Crystal record: Pb3V4O13 (R3m)

The starting structure is that of Pb3Nb4O13 (R3m), with Nb replaced by V.

VASP relaxed the atoms and the lattice in PBE+U, with PBE PAW potentials (O, V_pv, Pb_d), a 520 eV cutoff, Gaussian smearing of 0.05 eV, U = 3.25 eV on V d and 4×4×4 k-points along the computed cell's own vectors. r2SCAN was run once at that geometry, with no U, from the same starting spins. The spins are collinear and spin–orbit coupling is left out, so no moment has an orbital part. An atom's moment is the part within a sphere round it, so the atoms' moments needn't add up to the cell's.

Computing times, on virtual CPUs of a shared server
Method | k-points | Work | Runs | Total CPU time
PBE+U (VASP) | 4×4×4 | 1 cell of 20 atoms, relaxed | 4 | 97 min
r2SCAN (VASP) | 4×4×4 | 1 cell of 20 atoms, fixed geometry | 1 | 49 min
A total includes any relaxation, mostly from another method's geometry, and further runs for band edges, spin states, other properties or references, whose cells and meshes can differ.

A machine-learned potential finds that the relaxed structure, once disturbed, distorts and gains about 22 meV per atom or more. The PBE+U formation energy is against the pure elements, each relaxed by the same method but with no U on V. It includes the fitted corrections of Wang et al. (2021) that the Materials Project uses: −0.687 eV for each O and −1.700 eV for each V. In a test on known compounds, such values lay typically 0.05 eV per atom from measured enthalpies, and over 0.18 in one case of ten. It doesn't show whether the crystal is stable against other compounds.

Net spin moment of the 20-atom cell: PBE+U gives 0.00 μB, r2SCAN gives 0.00 μB
Formation energy: PBE+U gives −2.083 eV/atom
Volume: PBE+U gives 13.44 Å³ per atom

In PBE+U the state given has no atom with a moment of 0.1 μB or more, and a gap at the computed k-points. Its spins started with sizes of 3 μB on V. The crystal was first relaxed from a start with parallel spins, and two other patterns of signs were then tried at that geometry. Both ended with much the same moments as the first. An order that wasn't tried may lie lower. The relaxation kept the symmetry of the atoms and their starting spins. Any distortions of under 0.02 Å were then averaged out.

The crystal is trigonal (R3m). Its 20-atom cell in fractional coordinates:
a, b, c = 7.281, 7.281, 7.281 Å; α, β, γ = 59.33°, 59.33°, 59.33°
O 0.1951 0.5687 0.5687
O 0.5585 0.1981 0.1981
O 0.5687 0.1951 0.5687
O 0.1981 0.5585 0.1981
O 0.1981 0.1981 0.5585
O 0.5687 0.5687 0.1951
O 0.8156 0.4426 0.4426
O 0.4459 0.8133 0.8133
O 0.4426 0.8156 0.4426
O 0.8133 0.4459 0.8133
O 0.8133 0.8133 0.4459
O 0.4426 0.4426 0.8156
O 0.86 0.86 0.86
V 0.4932 0.4932 0.4932
V 0.9915 0.4966 0.4966
V 0.4966 0.9915 0.4966
V 0.4966 0.4966 0.9915
Pb 0.4887 0.9939 0.9939
Pb 0.9939 0.4887 0.9939
Pb 0.9939 0.9939 0.4887

Spin moments in μB, in the same order of atoms:
PBE+U: 0.00 0.00 0.00 0.00 0.00 0.00 0.00 0.00 0.00 0.00 0.00 0.00 0.00 0.00 0.00 0.00 0.00 0.00 0.00 0.00
r2SCAN: 0.00 0.00 0.00 0.00 0.00 0.00 0.00 0.00 0.00 0.00 0.00 0.00 0.00 0.00 0.00 0.00 0.00 0.00 0.00 0.00